Relaxed structures: SiC

Biaxial strain was applied to SiC in the (11-20) plane. Positive strain is tensile. The atoms and the rest of the lattice relaxed, so that the only stress is the imposed one.

SiC (P63mc), +0.8% biaxial strain in the (11-20) plane, relaxed in r2SCAN (our DFT code):
{"group": "Cmc2_1", "cell": {"a": 3.069, "b": 5.369, "c": 5.089}, "sites": [["C", "4a", 0, 0.3341, 0.1198], ["Si", "4a", 0, 0.3334, 0.4952]]}

SiC (P63mc), +0.8% biaxial strain in the (11-20) plane, relaxed in r2SCAN-L (VASP):
{"group": "Cmc2_1", "cell": {"a": 3.067, "b": 5.366, "c": 5.091}, "sites": [["C", "4a", 0, 0.3341, 0.1199], ["Si", "4a", 0, 0.3334, 0.4951]]}

SiC (P63mc), +0.8% biaxial strain in the (11-20) plane, relaxed in WC (SIESTA):
{"group": "Cmc2_1", "cell": {"a": 3.086, "b": 5.401, "c": 5.12}, "sites": [["C", "4a", 0, 0.3342, 0.12], ["Si", "4a", 0, 0.3334, 0.495]]}

SiC (P63mc), +1.6% biaxial strain in the (11-20) plane, relaxed in r2SCAN (our DFT code):
{"group": "Cmc2_1", "cell": {"a": 3.063, "b": 5.412, "c": 5.129}, "sites": [["C", "4a", 0, 0.3348, 0.12], ["Si", "4a", 0, 0.3334, 0.495]]}

SiC (P63mc), +1.6% biaxial strain in the (11-20) plane, relaxed in r2SCAN-L (VASP):
{"group": "Cmc2_1", "cell": {"a": 3.061, "b": 5.409, "c": 5.131}, "sites": [["C", "4a", 0, 0.3347, 0.1201], ["Si", "4a", 0, 0.3335, 0.4949]]}

SiC (P63mc), +1.6% biaxial strain in the (11-20) plane, relaxed in WC (SIESTA):
{"group": "Cmc2_1", "cell": {"a": 3.079, "b": 5.444, "c": 5.161}, "sites": [["C", "4a", 0, 0.335, 0.1202], ["Si", "4a", 0, 0.3334, 0.4948]]}

SiC (P63mc), +2.4% biaxial strain in the (11-20) plane, relaxed in r2SCAN (our DFT code):
{"group": "Cmc2_1", "cell": {"a": 3.057, "b": 5.454, "c": 5.169}, "sites": [["C", "4a", 0, 0.3354, 0.1201], ["Si", "4a", 0, 0.3335, 0.4949]]}

SiC (P63mc), +2.4% biaxial strain in the (11-20) plane, relaxed in r2SCAN-L (VASP):
{"group": "Cmc2_1", "cell": {"a": 3.056, "b": 5.452, "c": 5.172}, "sites": [["C", "4a", 0, 0.3353, 0.1202], ["Si", "4a", 0, 0.3335, 0.4948]]}

SiC (P63mc), +2.4% biaxial strain in the (11-20) plane, relaxed in r2SCAN+D4 (our DFT code):
{"group": "Cmc2_1", "cell": {"a": 3.05, "b": 5.442, "c": 5.158}, "sites": [["C", "4a", 0, 0.3354, 0.1201], ["Si", "4a", 0, 0.3335, 0.4949]]}

SiC (P63mc), +2.4% biaxial strain in the (11-20) plane, relaxed in WC (SIESTA):
{"group": "Cmc2_1", "cell": {"a": 3.074, "b": 5.486, "c": 5.202}, "sites": [["C", "4a", 0, 0.3357, 0.1204], ["Si", "4a", 0, 0.3335, 0.4946]]}

SiC (P63mc), +2.4% biaxial strain in the (11-20) plane, other dimensions held, relaxed in r2SCAN (our DFT code):
{"group": "Cmc2_1", "cell": {"a": 3.075, "b": 5.454, "c": 5.169}, "sites": [["C", "4a", 0, 0.335, 0.12], ["Si", "4a", 0, 0.3334, 0.495]]}

SiC (P63mc), +2.4% biaxial strain in the (11-20) plane, other dimensions held, relaxed in r2SCAN-L (VASP):
{"group": "Cmc2_1", "cell": {"a": 3.074, "b": 5.452, "c": 5.172}, "sites": [["C", "4a", 0, 0.3349, 0.1201], ["Si", "4a", 0, 0.3335, 0.4949]]}

SiC (P63mc), +2.4% biaxial strain in the (11-20) plane, other dimensions held, relaxed in WC (SIESTA):
{"group": "Cmc2_1", "cell": {"a": 3.093, "b": 5.486, "c": 5.202}, "sites": [["C", "4a", 0, 0.3351, 0.1202], ["Si", "4a", 0, 0.3335, 0.4948]]}
